Relaxed structures: Cu5Ge2

Biaxial strain was applied to Cu5Ge2 in the (0001) plane. Positive strain is tensile. The atoms and the rest of the lattice relaxed, so that the only stress is the imposed one.

Cu5Ge2 (R-3m), unstable to distortion according to a learned potential, relaxed in PBE (VASP):
{"group": "R-3m", "cell": {"a": 4.126, "c": 20.043}, "sites": [["Cu", "3a", 0, 0, 0], ["Cu", "6c", 0, 0, 0.1268], ["Cu", "6c", 0, 0, 0.3794], ["Ge", "6c", 0, 0, 0.2491]]}

Cu5Ge2 (R-3m), -1.2% biaxial strain in the (0001) plane, relaxed in PBE (VASP):
{"group": "R-3m", "cell": {"a": 4.077, "c": 20.214}, "sites": [["Cu", "3a", 0, 0, 0], ["Cu", "6c", 0, 0, 0.1273], ["Cu", "6c", 0, 0, 0.3791], ["Ge", "6c", 0, 0, 0.2489]]}

Cu5Ge2 (R-3m), -2.4% biaxial strain in the (0001) plane, relaxed in PBE (VASP):
{"group": "R-3m", "cell": {"a": 4.028, "c": 20.433}, "sites": [["Cu", "3a", 0, 0, 0], ["Cu", "6c", 0, 0, 0.1281], ["Cu", "6c", 0, 0, 0.3787], ["Ge", "6c", 0, 0, 0.2487]]}

Cu5Ge2 (R-3m), -3.6% biaxial strain in the (0001) plane, relaxed in PBE (VASP):
{"group": "R-3m", "cell": {"a": 3.978, "c": 20.717}, "sites": [["Cu", "3a", 0, 0, 0], ["Cu", "6c", 0, 0, 0.1291], ["Cu", "6c", 0, 0, 0.3781], ["Ge", "6c", 0, 0, 0.2485]]}

Cu5Ge2 (R-3m), -3.6% biaxial strain in the (0001) plane, other dimensions held, relaxed in PBE (VASP):
{"group": "R-3m", "cell": {"a": 3.978, "c": 20.044}, "sites": [["Cu", "3a", 0, 0, 0], ["Cu", "6c", 0, 0, 0.1284], ["Cu", "6c", 0, 0, 0.3797], ["Ge", "6c", 0, 0, 0.249]]}
